Relaxed structures: Pu2Ir

In Pu2Ir, one Ir atom in 9 (site 2 of 2) was replaced by Al or Cu. All runs used one cell of 27 atoms, in which the atoms and the lattice relaxed.

Pu2Ir (P31m), spin-polarized, relaxed in PBEsol:
{"group": "P31m", "cell": {"a": 7.477, "c": 4.12}, "sites": [["Ir", "1a", 0, 0, 0.5017], ["Ir", "2b", "1/3", "2/3", 0.9984], ["Pu", "3c", 0, 0.4139, 0.4997], ["Pu", "3c", 0, 0.7372, 0.0008]]}

Al substituting for Ir (site 2 of 2) in Pu2Ir (P31m), 1 in 9, spin-polarized, relaxed in PBEsol:
{"group": "R3m", "cell": {"a": 12.838, "c": 12.686}, "sites": [["Al", "3a", 0, 0, 0.1674], ["Ir", "3a", 0, 0, 0.5096], ["Ir", "3a", 0, 0, 0.8249], ["Ir", "18c", 0.0037, 0.335, 0.9993], ["Pu", "9b", 0.0857, 0.1713, 0.345], ["Pu", "9b", 0.0867, 0.1734, 0.991], ["Pu", "9b", 0.0896, 0.1793, 0.6653], ["Pu", "9b", 0.1902, 0.3803, 0.17], ["Pu", "9b", 0.1952, 0.3903, 0.8317], ["Pu", "9b", 0.1954, 0.3909, 0.4978]]}

Cu substituting for Ir (site 2 of 2) in Pu2Ir (P31m), 1 in 9, spin-polarized, relaxed in PBEsol:
{"group": "R3m", "cell": {"a": 12.89, "c": 12.444}, "sites": [["Cu", "3a", 0, 0, 0.1658], ["Ir", "3a", 0, 0, 0.5022], ["Ir", "3a", 0, 0, 0.8323], ["Ir", "18c", 0.0019, 0.3343, 0.9999], ["Pu", "9b", 0.0865, 0.173, 0.3342], ["Pu", "9b", 0.0875, 0.175, 0.9984], ["Pu", "9b", 0.0883, 0.1765, 0.6674], ["Pu", "9b", 0.1944, 0.3889, 0.1678], ["Pu", "9b", 0.1952, 0.3903, 0.4998], ["Pu", "9b", 0.1971, 0.3941, 0.8325]]}
